Relaxed structures: AlBN2

In AlBN2, every B atom was replaced by P, Ga or In. Each began in the structure of AlBN2, and the atoms and the lattice relaxed within its symmetry.

AlGaN2 (Pmma), unstable to distortion according to a learned potential, relaxed in rev-vdW-DF2 (VASP):
{"group": "Pmma", "cell": {"a": 7.167, "b": 3.151, "c": 5.506}, "sites": [["Al", "2f", 0.25, 0.5, 0.4512], ["Ga", "2e", 0.25, 0, 0.9483], ["N", "2e", 0.25, 0, 0.612], ["N", "2f", 0.25, 0.5, 0.1242]]}

AlInN2 (Pmma), unstable to distortion according to a learned potential, relaxed in rev-vdW-DF2 (VASP):
{"group": "Pmma", "cell": {"a": 6.995, "b": 3.28, "c": 5.911}, "sites": [["Al", "2f", 0.25, 0.5, 0.4321], ["In", "2e", 0.25, 0, 0.9218], ["N", "2e", 0.25, 0, 0.5729], ["N", "2f", 0.25, 0.5, 0.1287]]}
